Computed properties of YMnNiP2 (I-4m2)

The starting structure is a calculated one from the Alexandria database (agm005020481).

Structure relaxed by PBEsol in the program VASP. Also run on that structure: the hybrid HSE06 (VASP) and r2SCAN (Quantum ESPRESSO). Relaxed separately: the machine-learned potential MACE-MPA-0.

Computing times, on virtual CPUs of a shared Intel Xeon server
Method | k-points | One run
PBEsol (VASP) | 10×10×10 | not given
r2SCAN (Quantum ESPRESSO) | 10×10×10 | 6.2 min on 16 CPUs
SCAN+rVV10 (VASP) | 10×10×10 | not given
N12-SX (VASP) | 8×8×8 | not given
HSE06 (VASP) | 8×8×8 | not given
MACE-MPA-0 | n/a | under 1 s on 1 CPU
PBEsol+DMFT (w2dynamics) | 14×14×14 | not given
One run is the wall time to compute the 5-atom cell from scratch, at fixed geometry with those k-points, plus any analysis of its bands, orbitals and charges, which differs between methods. N12-SX (VASP) takes its exact exchange from every second k-point along each axis. HSE06 (VASP) takes its exact exchange from every second k-point along each axis. DMFT's k-points and times are for primitive cells, which can have fewer atoms, and one run covers its bands and all the iterations of its loop.

The properties listed below are for a state with no moment on Mn or Ni. The formation energy's elemental references include antiferromagnetic fcc Mn and orthorhombic P. HSE06 tends to make a metal's bands too wide and its moments too large, so a GGA is often nearer to measurement. The density of states is a broadened average over interpolated bands, and can be 20% or more from the value at the Fermi level itself.

Property | Method and value
Formation energy (eV/atom) | PBEsol gives −1.046, MACE-MPA-0 gives −0.968
Volume per atom (Å³) | PBEsol gives 13.68, MACE-MPA-0 gives 14.22
Bulk modulus (GPa) | MACE-MPA-0 gives 117
Density of states at E_F (states/eV per atom) | PBEsol gives 0.75, HSE06 gives 0.24, r2SCAN gives 0.68

It has no band gap in PBEsol. It has none in N12-SX or HSE06 either. Dynamical mean-field theory (PBEsol+DMFT in w2dynamics; U = 6 eV and J = 0.76 eV on Mn d; U = 8.5 eV and J = 0.93 eV on Ni d; a static U of 2 eV on P p) describes the paramagnet at 600 K. Such results depend on U and J, and some true Mott insulators stay metals. The paramagnet is a metal whose quasiparticles are damped, so its mass enhancement is rough. It has a mass enhancement of 1.8 and unscreened d moments of up to 0.9 μB.

At 0 K, MACE-MPA-0 finds no imaginary vibration in a supercell of 40 atoms.

The crystal is tetragonal (I-4m2). Its primitive cell in POSCAR format:
YMnNiP2
1.0
0 -3.7641 0
-3.7641 0 0
1.882 -1.882 -4.8278
P Mn Ni Y
2 1 1 1
Direct
0.3743 0.6257 0.2513
0.6257 0.3743 0.7487
0.25 0.25 0.5
0.75 0.75 0.5
0 0 0